PtZnOSe (R3m)

This crystal was built from PtCoOSe (R3m; itself made from PtCoO2 by substitution) by replacing Co by Zn.

The geometry is from PBEsol (GPAW, 800 eV cutoff) under symmetry constraints. Values from the machine-learned potential PET-OMat-S and optB86b-vdW (VASP) follow a separate relaxation.

Computing times, on virtual CPUs of a shared server
Method | k-points | One run
PBEsol (GPAW) | 14×14×14 | 7 min on 8 CPUs
optB86b-vdW (VASP) | 14×14×14 | not given
PET-OMat-S | n/a | under 1 s on 1 CPU
One run is the wall time to compute the 4-atom cell from scratch, at fixed geometry with those k-points, plus any analysis of its bands, orbitals and charges, which differs between methods.

A machine-learned potential finds that this structure, once disturbed, distorts and gains at least 50 meV per atom. The density of states is a broadened average over interpolated bands, and can be 20% or more from the value at the Fermi level itself. The Fermi velocity is from interpolated bands, which at times puts it 10 to 20% too low.

The crystal is trigonal, R3m (No. 160, hexagonal axes), with a = 3.086 Å, c = 21.520 Å. Its sites are O 3a (0, 0, 0.1074); Zn 3a (0, 0, 0.4761); Se 3a (0, 0, 0.9047); Pt 3a (0, 0, 0.0119).

At 0 K, PET-OMat-S finds it unstable, with imaginary vibration in a supercell of 64 atoms (down to 55i cm⁻¹).

Formation energy (eV/atom): PBEsol gives −0.438
Volume per atom (Å³): PBEsol gives 14.79, PET-OMat-S gives 15.75, optB86b-vdW gives 15.30
Bulk modulus (GPa): PET-OMat-S gives 88
Density of states at E_F (states/eV per atom): PBEsol gives 0.40, optB86b-vdW gives 0.43
Mean Fermi velocity (10⁵ m/s): PBEsol gives 5.7, optB86b-vdW gives 5.3

It has no band gap in PBEsol, and the states at the Fermi level are mainly Pt d and Se p.